Relaxed structures: Sr3ScTa2O9

In Sr3ScTa2O9, one Sr atom in 6 (site 2 of 2) was replaced by K or Ba. All runs used one cell of 30 atoms, in which the atoms and the lattice relaxed.

Sr3ScTa2O9 (P-3m1), relaxed in HSE06:
{"group": "P-3m1", "cell": {"a": 5.712, "c": 6.99}, "sites": [["O", "3e", 0, 0.5, 0], ["O", "6i", 0.1702, 0.3405, 0.3274], ["Sc", "1b", 0, 0, 0.5], ["Sr", "1a", 0, 0, 0], ["Sr", "2d", "1/3", "2/3", 0.6598], ["Ta", "2d", "1/3", "2/3", 0.1685]]}

Sr3ScTa2O9 (P-3m1), relaxed in HSE12s:
{"group": "P-3m1", "cell": {"a": 5.691, "c": 6.964}, "sites": [["O", "3e", 0, 0.5, 0], ["O", "6i", 0.1703, 0.3405, 0.6727], ["Sc", "1b", 0, 0, 0.5], ["Sr", "1a", 0, 0, 0], ["Sr", "2d", "1/3", "2/3", 0.3407], ["Ta", "2d", "1/3", "2/3", 0.8318]]}

K substituting for Sr (site 2 of 2) in Sr3ScTa2O9 (P-3m1), 1 in 6, relaxed in r2SCAN:
30
Lattice="5.7095 0 0 -2.8547 4.9446 0 0 0 14.0154" pbc="T T T"
Sr 0 0 0.069
Ta 2.855 1.648 1.215
O 1.459 0.842 2.273
O 4.251 0.842 2.273
K 0 3.296 2.348
O 2.855 3.26 2.273
Sc 0 0 3.483
Sr 2.855 1.648 4.592
O 0 1.651 4.781
O -1.425 4.119 4.781
O 1.425 4.119 4.781
Ta 0 3.296 5.8
Sr 0 0 6.977
O -1.424 2.474 7.028
O 1.424 2.474 7.028
O 0 4.94 7.028
Ta 2.855 1.648 8.204
O 1.458 0.842 9.301
O 4.251 0.842 9.301
O 2.855 3.261 9.301
Sr 0 3.296 9.391
Sc 0 0 10.519
Sr 2.855 1.648 11.701
O 0 1.695 11.701
O -1.387 4.097 11.701
O 1.387 4.097 11.701
Ta 0 3.296 12.84
O 2.855 0.03 13.952
O 1.453 2.457 13.952
O 4.256 2.457 13.952

K substituting for Sr (site 2 of 2) in Sr3ScTa2O9 (P-3m1), 1 in 6, relaxed in PBEsol:
30
Lattice="5.6904 0 0 -2.8452 4.9281 0 0 0 13.9685" pbc="T T T"
Sr 0 0 0.077
Ta 2.845 1.643 1.208
O 1.449 0.837 2.269
O 4.241 0.837 2.269
K 0 3.285 2.341
O 2.845 3.254 2.269
Sc 0 0 3.472
Sr 2.845 1.643 4.57
O 0 1.64 4.764
O -1.425 4.108 4.764
O 1.425 4.108 4.764
Ta 0 3.285 5.782
Sr 0 0 6.945
O -1.418 2.467 7.005
O 1.418 2.467 7.005
O 0 4.923 7.005
Ta 2.845 1.643 8.178
O 1.45 0.837 9.274
O 4.241 0.837 9.274
O 2.845 3.254 9.274
Sr 0 3.285 9.362
Sc 0 0 10.482
Sr 2.845 1.643 11.665
O 0 1.686 11.657
O -1.386 4.085 11.657
O 1.386 4.085 11.657
Ta 0 3.285 12.792
O 2.845 0.032 13.905
O 1.45 2.448 13.905
O 4.241 2.448 13.905

K substituting for Sr (site 2 of 2) in Sr3ScTa2O9 (P-3m1), 1 in 6, relaxed in HSE06:
30
Lattice="5.7041 0 0 -2.852 4.9399 0 0 0 13.9989" pbc="T T T"
Sr 0 0 0.072
Ta 2.852 1.647 1.212
O 1.459 0.842 2.269
O 4.246 0.842 2.269
K 0 3.293 2.346
O 2.852 3.256 2.269
Sc 0 0 3.48
Sr 2.852 1.647 4.586
O 0 1.651 4.777
O -1.423 4.115 4.777
O 1.423 4.115 4.777
Ta 0 3.293 5.796
Sr 0 0 6.962
O -1.423 2.472 7.021
O 1.423 2.472 7.021
O 0 4.936 7.021
Ta 2.852 1.647 8.195
O 1.458 0.842 9.29
O 4.246 0.842 9.29
O 2.852 3.257 9.29
Sr 0 3.293 9.378
Sc 0 0 10.504
Sr 2.852 1.647 11.692
O 0 1.694 11.688
O -1.385 4.093 11.688
O 1.385 4.093 11.688
Ta 0 3.293 12.821
O 2.852 0.03 13.935
O 1.452 2.455 13.935
O 4.252 2.455 13.935

K substituting for Sr (site 2 of 2) in Sr3ScTa2O9 (P-3m1), 1 in 6, relaxed in HSE12s:
30
Lattice="5.6828 0 0 -2.8414 4.9214 0 0 0 13.9454" pbc="T T T"
Sr 0 0 0.073
Ta 2.841 1.64 1.206
O 1.453 0.839 2.26
O 4.229 0.839 2.26
O 2.841 3.243 2.26
K 0 3.281 2.339
Sc 0 0 3.467
Sr 2.841 1.64 4.564
O 0 1.644 4.76
O -1.418 4.099 4.76
O 1.418 4.099 4.76
Ta 0 3.281 5.776
Sr 0 0 6.935
O -1.417 2.463 6.994
O 1.417 2.463 6.994
O 0 4.917 6.994
Ta 2.841 1.64 8.162
O 1.453 0.839 9.254
O 4.23 0.839 9.254
O 2.841 3.244 9.254
Sr 0 3.281 9.345
Sc 0 0 10.464
Sr 2.841 1.64 11.643
O 0 1.688 11.643
O -1.379 4.077 11.643
O 1.379 4.077 11.643
Ta 0 3.281 12.773
O 2.841 0.03 13.881
O 1.447 2.446 13.881
O 4.236 2.446 13.881

Ba substituting for Sr (site 2 of 2) in Sr3ScTa2O9 (P-3m1), 1 in 6, relaxed in r2SCAN:
30
Lattice="5.7337 0 0 -2.8669 4.9656 0 0 0 14.0447" pbc="T T T"
Ta 2.867 1.655 1.171
O 1.465 0.846 2.291
O 4.269 0.846 2.291
O 2.867 3.274 2.291
Ba 0 3.31 2.37
Sc 0 0 3.52
Sr 2.867 1.655 4.661
O 0 1.677 4.766
O -1.415 4.127 4.766
O 1.415 4.127 4.766
Ta 0 3.31 5.86
Sr 0 0 7.015
O 2.867 0 7.039
O -1.434 2.483 7.039
O 1.434 2.483 7.039
Ta 2.867 1.655 8.219
O 1.465 0.846 9.324
O 4.269 0.846 9.324
O 2.867 3.274 9.324
Sr 0 3.31 9.41
Sc 0 0 10.527
O 0 1.691 11.732
Sr 2.867 1.655 11.664
O -1.402 4.12 11.732
O 1.402 4.12 11.732
Ta 0 3.31 12.84
Sr 0 0 14.02
O 2.867 0.012 14.01
O 1.444 2.477 14.01
O 4.29 2.477 14.01

Ba substituting for Sr (site 2 of 2) in Sr3ScTa2O9 (P-3m1), 1 in 6, relaxed in PBEsol:
30
Lattice="5.7109 0 0 -2.8554 4.9458 0 0 0 13.9883" pbc="T T T"
Ta 2.855 1.649 1.168
O 1.456 0.84 2.287
O 4.255 0.84 2.287
O 2.855 3.265 2.287
Ba 0 3.297 2.361
Sc 0 0 3.505
Sr 2.855 1.649 4.635
O 0 1.666 4.74
O -1.412 4.113 4.74
O 1.412 4.113 4.74
Ta 0 3.297 5.834
Sr 0 0 6.984
O 2.855 0 7.009
O -1.428 2.473 7.009
O 1.428 2.473 7.009
Ta 2.855 1.649 8.185
O 1.456 0.841 9.29
O 4.255 0.841 9.29
O 2.855 3.265 9.29
Sr 0 3.297 9.376
Sc 0 0 10.485
Sr 2.855 1.649 11.612
O 0 1.68 11.683
O -1.401 4.106 11.683
O 1.401 4.106 11.683
Ta 0 3.297 12.791
Sr 0 0 13.964
O 2.855 0.011 13.957
O 1.437 2.467 13.957
O 4.274 2.467 13.957

Ba substituting for Sr (site 2 of 2) in Sr3ScTa2O9 (P-3m1), 1 in 6, relaxed in HSE06:
30
Lattice="5.727 0 0 -2.8635 4.9597 0 0 0 14.0187" pbc="T T T"
Ta 2.863 1.653 1.168
O 1.464 0.845 2.288
O 4.263 0.845 2.288
O 2.863 3.27 2.288
Ba 0 3.306 2.364
Sc 0 0 3.513
Sr 2.863 1.653 4.647
O 0 1.676 4.756
O -1.412 4.122 4.756
O 1.412 4.122 4.756
Ta 0 3.306 5.849
Sr 0 0 7
O 2.863 0 7.025
O -1.432 2.48 7.025
O 1.432 2.48 7.025
Ta 2.863 1.653 8.202
O 1.464 0.845 9.305
O 4.263 0.845 9.305
O 2.863 3.269 9.305
Sr 0 3.306 9.396
Sc 0 0 10.508
Sr 2.863 1.653 11.643
O 0 1.69 11.71
O -1.4 4.115 11.71
O 1.4 4.115 11.71
Ta 0 3.306 12.819
Sr 0 0 13.996
O 2.863 0.011 13.986
O 1.442 2.474 13.986
O 4.285 2.474 13.986

Ba substituting for Sr (site 2 of 2) in Sr3ScTa2O9 (P-3m1), 1 in 6, relaxed in HSE12s:
30
Lattice="5.7063 0 0 -2.8532 4.9418 0 0 0 13.9669" pbc="T T T"
Ta 2.853 1.647 1.161
O 1.459 0.842 2.28
O 4.248 0.842 2.28
O 2.853 3.257 2.28
Ba 0 3.295 2.357
Sc 0 0 3.5
Sr 2.853 1.647 4.626
O 0 1.67 4.74
O -1.407 4.107 4.74
O 1.407 4.107 4.74
Ta 0 3.295 5.83
Sr 0 0 6.974
O 2.853 0 7
O -1.427 2.471 7
O 1.427 2.471 7
Ta 2.853 1.647 8.17
O 1.459 0.842 9.271
O 4.247 0.842 9.271
O 2.853 3.257 9.271
Sr 0 3.295 9.364
Sc 0 0 10.469
Sr 2.853 1.647 11.596
O 0 1.684 11.667
O -1.395 4.1 11.667
O 1.395 4.1 11.667
Ta 0 3.295 12.773
Sr 0 0 13.943
O 2.853 0.011 13.934
O 1.436 2.465 13.934
O 4.27 2.465 13.934
